Relaxed structures: AgNO3

In AgNO3, one Ag atom in 8 was replaced by Na, Cd or Pb. All runs used one cell of 40 atoms, in which the atoms and the lattice relaxed.

AgNO3 (P21212), relaxed in r2SCAN:
{"group": "P2_12_12", "cell": {"a": 3.885, "b": 6.469, "c": 5.237}, "sites": [["Ag", "2a", 0, 0, 0.2066], ["N", "2b", 0, 0.5, 0.287], ["O", "2b", 0, 0.5, 0.5275], ["O", "4c", 0.1747, 0.3681, 0.1679]]}

AgNO3 (P21212), relaxed in PBEsol:
{"group": "P2_12_12", "cell": {"a": 3.929, "b": 6.428, "c": 5.103}, "sites": [["Ag", "2a", 0, 0, 0.1993], ["N", "2b", 0, 0.5, 0.297], ["O", "2b", 0, 0.5, 0.545], ["O", "4c", 0.1765, 0.3683, 0.1748]]}

AgNO3 (P21212), relaxed in r2SCAN+SOC:
{"group": "P2_12_12", "cell": {"a": 3.884, "b": 6.467, "c": 5.236}, "sites": [["Ag", "2a", 0, 0, 0.2063], ["N", "2b", 0, 0.5, 0.2872], ["O", "2b", 0, 0.5, 0.5278], ["O", "4c", 0.1747, 0.3681, 0.168]]}

Na substituting for Ag in AgNO3 (P21212), 1 in 8, relaxed in r2SCAN:
40
Lattice="-0.0043 6.4659 5.2637 0.0043 -6.4659 5.2637 7.6834 -0.0053 5.2637" pbc="T T T"
Na 0 0 1.035
O 1.841 -0.031 2.493
O 0.017 -3.263 2.755
N 1.911 -0.014 3.746
Ag 1.926 -3.228 4.201
Ag 1.906 3.237 4.171
O 2.62 0.842 4.328
O 1.268 -0.862 4.417
O 5.062 -0.89 4.363
O 0.597 -4.108 6.136
O 0.692 2.354 6.137
O 4.509 2.37 6.139
O 3.17 4.09 6.139
O 3.157 -2.389 6.169
Ag 0 0 6.369
Ag 3.862 -0.006 6.355
N 3.844 -3.236 6.793
N 0.035 3.226 6.76
N 3.84 3.23 6.765
O 1.943 -0.029 7.772
O 5.842 0.026 7.757
O 3.84 3.23 8.022
O 7.667 3.257 8.018
O 3.844 -3.236 8.051
N 1.942 0.011 9.029
N 5.772 0.008 9.009
Ag 5.778 -3.242 9.435
Ag 5.757 3.223 9.465
O 5.064 -0.848 9.592
O 2.622 0.884 9.627
O 6.419 -5.652 9.683
O 1.268 -0.819 9.683
O 6.415 0.857 9.681
O 6.991 -2.359 11.401
O 4.527 2.384 11.433
O 7.087 4.103 11.399
Ag 3.821 0.001 11.618
N 7.648 -3.231 12.024
O 5.741 0.024 13.035
N 5.742 -0.016 14.293

Na substituting for Ag in AgNO3 (P21212), 1 in 8, relaxed in PBEsol:
40
Lattice="-0.0042 6.4386 5.1347 0.0042 -6.4386 5.1347 7.7964 -0.005 5.1347" pbc="T T T"
Na 0 0 0.981
O 1.913 -0.001 2.375
O 0.008 -3.205 2.764
N 1.957 0 3.634
Ag 1.954 -3.217 4.115
Ag 1.944 3.216 4.1
O 5.159 -0.855 4.236
O 2.666 0.845 4.242
O 1.285 -0.851 4.28
O 0.655 -4.068 5.994
O 3.212 -2.371 6.038
O 0.701 2.353 6.028
O 4.594 2.373 6.035
O 3.198 4.06 6.035
Ag 0 0 6.172
Ag 3.929 -0.004 6.173
N 0.017 3.219 6.634
N 3.9 -3.222 6.66
N 3.896 3.217 6.658
O 1.966 -0.006 7.478
O 5.883 -0.004 7.51
O 3.9 -3.222 7.926
O 3.896 3.217 7.924
O 7.788 3.2 7.899
N 1.955 -0.005 8.743
N 5.839 -0.005 8.768
Ag 5.852 -3.221 9.235
Ag 5.843 3.212 9.25
O 6.534 -5.593 9.366
O 1.266 -0.851 9.366
O 5.131 -0.85 9.377
O 6.511 0.846 9.415
O 2.638 0.85 9.37
O 7.141 4.063 11.129
O 7.096 -2.358 11.163
O 4.585 2.366 11.172
Ag 3.867 -0.001 11.307
N 7.78 -3.225 11.769
O 5.83 0.001 12.613
N 5.842 0 13.878

Na substituting for Ag in AgNO3 (P21212), 1 in 8, relaxed in r2SCAN+SOC:
40
Lattice="-0.0036 6.47 5.2617 0.0036 -6.47 5.2617 7.6798 -0.0044 5.2617" pbc="T T T"
Na 0 0 1.034
O 1.842 -0.03 2.49
O 0.017 -3.268 2.756
N 1.911 -0.013 3.743
Ag 1.924 -3.227 4.201
Ag 1.905 3.243 4.17
O 2.619 0.842 4.326
O 1.267 -0.862 4.413
O 5.059 -0.887 4.36
O 0.597 -4.11 6.136
O 0.695 2.359 6.134
O 4.506 2.372 6.138
O 3.17 4.094 6.138
O 3.153 -2.391 6.168
Ag 0 0 6.364
Ag 3.859 -0.004 6.352
N 3.842 -3.237 6.791
N 0.037 3.228 6.759
N 3.838 3.233 6.764
O 1.941 -0.031 7.767
O 5.838 0.026 7.752
O 3.842 -3.237 8.05
O 3.838 3.233 8.022
O 7.663 3.263 8.017
N 1.94 0.009 9.025
N 5.769 0.009 9.004
Ag 5.775 -3.248 9.431
Ag 5.756 3.222 9.462
O 5.061 -0.846 9.588
O 2.621 0.883 9.622
O 6.416 -5.654 9.679
O 1.267 -0.82 9.679
O 6.413 0.858 9.675
O 6.984 -2.363 11.396
O 4.526 2.387 11.429
O 7.083 4.106 11.398
Ag 3.82 -0.001 11.614
N 7.643 -3.232 12.02
O 5.739 0.026 13.029
N 5.74 -0.014 14.287

Cd substituting for Ag in AgNO3 (P21212), 1 in 8, relaxed in r2SCAN:
40
Lattice="-0.0472 6.4815 5.145 0.0472 -6.4815 5.145 7.8695 -0.0571 5.145" pbc="T T T"
Cd 0 0 1.042
O 1.911 -0.132 2.333
O 0.034 -3.22 2.776
N 1.97 -0.089 3.614
Ag 2.002 -3.303 4.085
Ag 1.961 3.181 4.071
O 2.67 0.793 4.167
O 1.283 -0.896 4.288
O 5.229 -0.879 4.263
O 0.663 -4.142 6.034
O 3.263 -2.428 5.989
O 4.56 2.337 5.977
O 0.69 2.42 6.039
O 3.262 4.088 5.977
Ag 0 0 6.191
Ag 3.879 -0.025 6.219
N 3.958 -3.269 6.613
N 3.911 3.212 6.604
N 0.009 3.266 6.663
O 5.958 0.074 7.478
O 1.941 -0.197 7.596
O 3.958 -3.269 7.874
O 3.911 3.212 7.864
O 7.836 3.163 7.921
N 5.9 0.032 8.759
N 1.974 -0.086 8.851
Ag 5.909 -3.238 9.216
Ag 5.868 3.246 9.23
O 5.199 -0.85 9.312
O 2.64 0.822 9.408
O 6.587 0.839 9.433
O 6.646 -5.658 9.559
O 1.271 -0.881 9.559
O 4.606 2.371 11.134
O 7.18 -2.477 11.184
O 7.206 4.085 11.179
Ag 3.991 -0.032 11.364
N 7.861 -3.323 11.808
O 5.929 0.14 12.741
N 5.896 0.029 13.996

Cd substituting for Ag in AgNO3 (P21212), 1 in 8, relaxed in PBEsol:
40
Lattice="-0.043 6.4601 5.057 0.043 -6.4601 5.057 7.8873 -0.0517 5.057" pbc="T T T"
Cd 0 0 0.983
O 1.937 -0.082 2.241
O 0.031 -3.195 2.788
N 1.982 -0.066 3.526
Ag 1.964 3.173 4.043
Ag 2.002 -3.282 4.051
O 2.687 0.803 4.103
O 1.281 -0.883 4.178
O 5.243 -0.877 4.172
O 0.667 -4.118 5.938
O 3.259 -2.418 5.927
O 4.598 2.343 5.924
O 3.246 4.065 5.924
Ag 0 0 6.046
O 0.702 2.4 5.97
Ag 3.907 -0.027 6.069
N 3.922 3.204 6.55
N 3.965 -3.256 6.551
N 0.012 3.252 6.581
O 5.95 0.031 7.298
O 1.954 -0.136 7.377
O 3.965 -3.256 7.818
O 7.857 3.143 7.845
O 3.922 3.204 7.816
N 1.977 -0.066 8.639
N 5.905 0.015 8.583
Ag 5.923 -3.224 9.1
Ag 5.886 3.23 9.108
O 5.201 -0.855 9.16
O 2.644 0.825 9.229
O 6.607 0.832 9.235
O 6.665 -5.629 9.318
O 1.265 -0.883 9.318
O 7.185 -2.451 11.027
O 4.629 2.367 10.984
O 7.22 4.066 10.995
Ag 3.98 -0.024 11.126
N 7.875 -3.304 11.638
O 5.934 0.084 12.434
N 5.91 0.015 13.696

Cd substituting for Ag in AgNO3 (P21212), 1 in 8, relaxed in r2SCAN+SOC:
40
Lattice="-0.0476 6.4832 5.146 0.0476 -6.4832 5.146 7.8607 -0.0576 5.146" pbc="T T T"
Cd 0 0 1.041
O 1.91 -0.132 2.332
O 0.032 -3.221 2.779
N 1.968 -0.089 3.613
Ag 1.999 -3.304 4.088
Ag 1.958 3.182 4.073
O 2.668 0.795 4.166
O 1.281 -0.896 4.287
O 5.222 -0.879 4.26
O 0.664 -4.143 6.037
O 3.26 -2.428 5.989
O 4.555 2.337 5.979
O 0.687 2.42 6.043
O 3.258 4.088 5.979
Ag 0 0 6.191
Ag 3.874 -0.025 6.219
N 3.954 -3.27 6.614
N 3.907 3.213 6.606
N 0.007 3.266 6.666
O 5.951 0.074 7.478
O 1.938 -0.201 7.597
O 3.954 -3.27 7.874
O 3.907 3.213 7.867
O 7.828 3.164 7.925
N 5.893 0.031 8.759
N 1.972 -0.088 8.852
Ag 5.903 -3.24 9.219
Ag 5.862 3.247 9.234
O 5.193 -0.852 9.312
O 2.639 0.822 9.406
O 6.58 0.838 9.433
O 6.638 -5.659 9.563
O 1.27 -0.881 9.563
O 4.601 2.371 11.135
O 7.173 -2.478 11.189
O 7.197 4.086 11.183
Ag 3.987 -0.032 11.365
N 7.854 -3.324 11.812
O 5.923 0.144 12.743
N 5.888 0.03 13.998

Pb substituting for Ag in AgNO3 (P21212), 1 in 8, relaxed in r2SCAN:
40
Lattice="-0.1045 6.6089 5.1521 0.1045 -6.6089 5.1521 7.9307 -0.1252 5.1521" pbc="T T T"
Pb 0 0 1.001
O 2.116 0.414 2.426
O 0.07 -3.17 2.716
N 2.012 0.181 3.679
Ag 2.035 -3.229 4.061
O 1.295 -0.772 4.08
Ag 1.927 3.313 4.091
O 5.699 -0.91 4.525
O 2.666 0.894 4.486
O 0.645 -4.076 5.877
O 3.301 -2.54 6.059
Ag 0 0 6.132
O 0.642 2.335 6.1
O 4.671 2.451 6.105
O 3.155 4.032 6.105
Ag 3.956 -0.115 6.191
N -0.015 3.264 6.621
N 4.018 -3.367 6.677
N 3.913 3.242 6.714
O 5.814 -0.54 7.579
O 1.999 0.197 7.574
O 4.018 -3.367 7.939
O 7.86 3.045 7.868
O 3.913 3.242 7.983
N 5.919 -0.306 8.831
N 1.77 0.009 8.789
O 6.963 -5.738 9.165
Ag 6.004 -3.438 9.243
O 1.072 -0.996 9.165
O 6.636 0.647 9.232
Ag 5.896 3.104 9.213
O 5.265 -1.019 9.638
O 2.231 0.785 9.677
O 7.285 3.951 11.029
O 4.63 2.415 11.211
O 7.289 -2.46 11.253
Ag 3.975 -0.01 11.343
N 7.946 -3.389 11.774
O 5.932 -0.322 12.726
N 6.16 -0.134 13.941

Pb substituting for Ag in AgNO3 (P21212), 1 in 8, relaxed in PBEsol:
40
Lattice="-0.0812 6.581 5.0853 0.0812 -6.581 5.0853 7.9224 -0.0969 5.0853" pbc="T T T"
Pb 0 0 0.941
O 2.125 0.309 2.346
O 0.059 -3.184 2.744
N 2.027 0.139 3.612
Ag 2.021 -3.211 4.039
O 1.294 -0.784 4.063
Ag 1.947 3.284 4.069
O 5.68 -0.873 4.42
O 2.702 0.88 4.381
O 0.694 -4.061 5.859
O 3.297 -2.497 5.99
Ag 0 0 6.018
O 0.655 2.347 6.021
O 4.684 2.452 6.045
O 3.157 4.032 6.045
Ag 3.949 -0.087 6.088
N 4.002 -3.339 6.609
N -0.02 3.249 6.574
N 3.921 3.242 6.655
O 5.797 -0.406 7.432
O 1.975 0.163 7.407
O 7.864 3.087 7.829
O 4.002 -3.339 7.878
O 3.921 3.242 7.93
N 1.768 -0.011 8.632
N 5.896 -0.236 8.697
O 6.929 -5.661 9.028
O 1.074 -1.016 9.028
O 6.629 0.687 9.148
Ag 5.901 3.114 9.125
Ag 5.976 -3.381 9.155
O 5.22 -0.977 9.467
O 2.242 0.776 9.505
O 7.228 3.964 10.945
O 7.267 -2.443 11.106
O 4.625 2.4 11.076
Ag 3.973 -0.01 11.173
N 7.943 -3.346 11.659
O 5.948 -0.26 12.492
N 6.154 -0.086 13.717

Pb substituting for Ag in AgNO3 (P21212), 1 in 8, relaxed in r2SCAN+SOC:
40
Lattice="-0.0837 6.5931 5.1626 0.0837 -6.5931 5.1626 7.9269 -0.0999 5.1626" pbc="T T T"
Pb 0 0 1.01
O 2.115 0.4 2.442
O 0.058 -3.181 2.722
N 2.024 0.172 3.695
Ag 2.022 -3.224 4.063
O 1.304 -0.771 4.109
Ag 1.939 3.297 4.102
O 5.673 -0.886 4.517
O 2.685 0.892 4.49
O 0.674 -4.058 5.907
O 3.307 -2.505 6.057
O 0.653 2.337 6.097
O 4.667 2.444 6.11
O 3.177 4.049 6.11
Ag 3.958 -0.095 6.216
Ag 0 0 6.152
N -0.022 3.248 6.635
N 4.005 -3.346 6.677
N 3.922 3.247 6.721
O 5.812 -0.5 7.605
O 1.995 0.18 7.587
O 4.005 -3.346 7.94
O 7.869 3.081 7.885
O 3.922 3.247 7.989
N 1.784 0.002 8.806
N 5.903 -0.272 8.857
O 6.93 -5.7 9.195
O 1.081 -0.993 9.195
Ag 5.905 3.124 9.226
Ag 5.988 -3.397 9.265
O 6.623 0.671 9.271
O 5.242 -0.992 9.652
O 2.254 0.786 9.68
O 7.253 3.958 11.07
O 4.62 2.405 11.219
O 7.274 -2.437 11.26
Ag 3.969 -0.005 11.379
N 7.948 -3.348 11.797
O 5.932 -0.28 12.749
N 6.143 -0.102 13.969
